Crystal record: Ni3InSn (Pnma)

The starting structure is that of Ni3Sn2 (Pnma), with the Sn on one of its sites replaced by In.

Method
VASP relaxed the atoms and the lattice in PBE, with PBE PAW potentials (Ni_pv, In_d, Sn_d), a 520 eV cutoff, Gaussian smearing of 0.1 eV and 4×5×3 k-points along the computed cell's own vectors. The spins are collinear and spin–orbit coupling is left out, so no moment has an orbital part. An atom's moment is the part within a sphere round it, so the atoms' moments needn't add up to the cell's.

Computing times, on virtual CPUs of a shared server
Method | k-points | Work | Runs | Total CPU time
PBE (VASP) | 4×5×3 | 1 cell of 20 atoms, relaxed | 4 | 6.6 h
A total includes any relaxation, mostly from another method's geometry, and further runs for band edges, spin states, other properties or references, whose cells and meshes can differ.

The PBE formation energy is against the pure elements, each relaxed by the same method, and has no fitted corrections. In a test on known compounds, such values lay typically 0.05 eV per atom from measured enthalpies, and over 0.18 in one case of ten. It doesn't show whether the crystal is stable against other compounds.

Structure
The crystal is orthorhombic (Pnma). Its 20-atom cell in fractional coordinates:
a, b, c = 7.114, 5.25, 8.192 Å; α, β, γ = 90°, 90°, 90°
Ni 0.9108 0.75 0.375
Ni 0.0892 0.25 0.625
Ni 0.2353 0.9911 0.3812
Ni 0.7647 0.4911 0.6188
Ni 0.2647 0.0089 0.8812
Ni 0.2647 0.4911 0.8812
Ni 0.7647 0.0089 0.6188
Ni 0.2353 0.5089 0.3812
Ni 0.7353 0.9911 0.1188
Ni 0.4108 0.75 0.125
Ni 0.7353 0.5089 0.1188
Ni 0.5892 0.25 0.875
In 0.0961 0.75 0.6503
In 0.9039 0.25 0.3497
In 0.4039 0.25 0.1503
In 0.5961 0.75 0.8497
Sn 0.5614 0.75 0.4023
Sn 0.0614 0.75 0.0977
Sn 0.4386 0.25 0.5977
Sn 0.9386 0.25 0.9023

Spin moments in μB, in the same order of atoms:
PBE: 0.00 0.00 0.00 0.00 0.00 0.00 0.00 0.00 0.00 0.00 0.00 0.00 0.00 0.00 0.00 0.00 0.00 0.00 0.00 0.00

Results
Property | Method and value
Net spin moment of the 20-atom cell | PBE gives 0.00 μB
Formation energy | PBE gives −0.186 eV/atom
Volume | PBE gives 15.30 Å³ per atom

In PBE the state given has no atom with a moment of 0.1 μB or more, and no gap or one of under 0.1 eV. Its spins started with sizes of 1.5 μB on Ni. The crystal was first relaxed from a start with parallel spins, and two other patterns of signs were then tried at that geometry. Both ended with much the same moments as the first. An order that wasn't tried may lie lower. The relaxation kept the symmetry of the atoms and their starting spins. Any distortions of under 0.02 Å were then averaged out.